Crystal record: Pb3Ge2Se2Te3 (R3m)

This crystal was derived from Pb3Sn2Se2Te3 (R3m; itself made from PbTe by substitution) by replacing Sn by Ge.

Method
We optimised the atoms and lattice with plane-wave r2SCAN in our DFT code, keeping the symmetry. We then ran the hybrid HSE06 (our DFT code) on the result. For comparison we relaxed it with PBEsol (our DFT code).

Computing times, on virtual CPUs of a shared AMD EPYC server
Method | k-points | One run
r2SCAN (our DFT code) | 9×9×9 | 4 min on 2 CPUs
r2SCAN (VASP) | 9×9×9 | not given
PBEsol (our DFT code) | 9×9×9 | 4.5 min on 1 CPU
TASK (VASP) | 9×9×9 | not given
HSE06 (our DFT code) | 5×5×5 | 61 s on 8 CPUs
DD-r2SCANH (our DFT code) | 5×5×5 | 69 s on 8 CPUs
One run is the wall time to compute the 10-atom cell from scratch, at fixed geometry with those k-points, plus any analysis of its bands, orbitals and charges, which differs between methods. One run of DD-r2SCANH (our DFT code) leaves out the run for its permittivity.

Spin-orbit coupling is left out of the properties listed below, though the crystal holds Pb and Te.

Structure
The crystal is trigonal (R3m). Its primitive cell in fractional coordinates:
a, b, c = 4.333, 4.333, 18.685 Å; α, β, γ = 96.66°, 90°, 120°
Se 0.4034 0.8068 0.2102
Se 0.5955 0.1911 0.7866
Ge 0.1031 0.2062 0.3093
Ge 0.4987 0.9975 0.4962
Te 0.0001 0.0003 0.0004
Te 0.7961 0.5922 0.3883
Te 0.1916 0.3832 0.5747
Pb 0.7091 0.4182 0.1273
Pb 0.9012 0.8024 0.7036
Pb 0.3011 0.6022 0.9032

Properties
Property | r2SCAN | HSE06 | PBEsol
Band gap (eV) | 0.95 | 1.10 | 0.38
Formation energy (eV/atom) | −0.352 | n/a | −0.305
Volume per atom (Å³) | 30.11 | n/a | 28.35
Harmonic-mean electron mass (m_e) | 0.209 | n/a | 0.131
Highest TO phonon at Γ (cm⁻¹) | n/a | n/a | 159

In r2SCAN the gap is direct; the conduction edge is mainly Pb p and Ge p. TASK in the program VASP disagrees on the band gap, giving 1.45 eV.

Stability
The polar vibrations of monochalcogenides of Ge, Sn or Pb are sensitive to the pseudopotential, the basis and, with a narrow gap or none, the k-mesh. Under one functional, two programs can differ on them by tens of cm⁻¹, and even on whether the cell is stable, so a difference between methods needn't come from the functional. At 0 K, PBEsol finds it unstable, with imaginary vibration at the zone centre (down to 26i cm⁻¹).